Relaxed structures: Hf3SnO8

One point defect at a time was put into Hf3SnO8: O vacancy (site 1 of 3); Hf vacancy (site 2 of 2). The perfect cell has 24 atoms. Its lattice was held, and the atoms relaxed.

A neutral O vacancy (site 1 of 3) in Hf3SnO8 (Immm), 24-atom cell, relaxed in r2SCAN (VASP):
23
Lattice="0 0 6.4134 -4.7967 -4.7967 0 4.8221 -4.8221 0" pbc="T T T"
Hf 4.708 -4.708 0.236
O 0.926 -5.723 1.543
Hf 2.404 -7.2 1.603
O -0.945 -3.852 1.565
O 3.809 -3.809 1.639
Hf 2.387 -2.387 1.551
O 0.938 -0.938 1.597
O 1.48 -8.14 3.19
O 3.344 -6.277 3.19
O -1.484 -6.245 3.183
Hf -0.006 -4.791 3.169
O 1.449 -3.312 3.183
Sn 0.388 -0.388 3.565
Hf 2.567 -2.567 4.742
Hf 2.397 -7.193 4.789
O 0.927 -5.724 4.79
O -0.952 -3.845 4.769
O 3.928 -3.928 4.866
O -1.51 -6.23 6.33
O 1.434 -3.287 6.33
Sn -0.027 -4.77 6.369
O -3.346 -3.351 6.391
O -1.446 -1.451 6.391

A neutral O vacancy (site 1 of 3) in Hf3SnO8 (Immm), 24-atom cell, relaxed in PBEsol (VASP):
23
Lattice="0 0 6.4043 -4.7932 -4.7932 0 4.8212 -4.8212 0" pbc="T T T"
Hf 4.698 -4.698 0.245
O 0.928 -5.721 1.545
Hf 2.386 -2.386 1.549
Hf 2.404 -7.197 1.6
O -0.945 -3.848 1.563
O 0.941 -0.941 1.58
O 3.809 -3.809 1.659
O 1.487 -8.135 3.183
O 3.342 -6.28 3.183
O -1.49 -6.236 3.18
Hf -0.007 -4.786 3.164
O 1.443 -3.303 3.18
Sn 0.399 -0.399 3.56
Hf 2.573 -2.573 4.735
Hf 2.397 -7.19 4.781
O 0.929 -5.722 4.776
O -0.952 -3.841 4.76
O 3.932 -3.932 4.862
O -1.509 -6.232 6.319
O 1.439 -3.284 6.319
Sn -0.025 -4.768 6.358
O -3.346 -3.348 6.38
O -1.445 -1.447 6.38
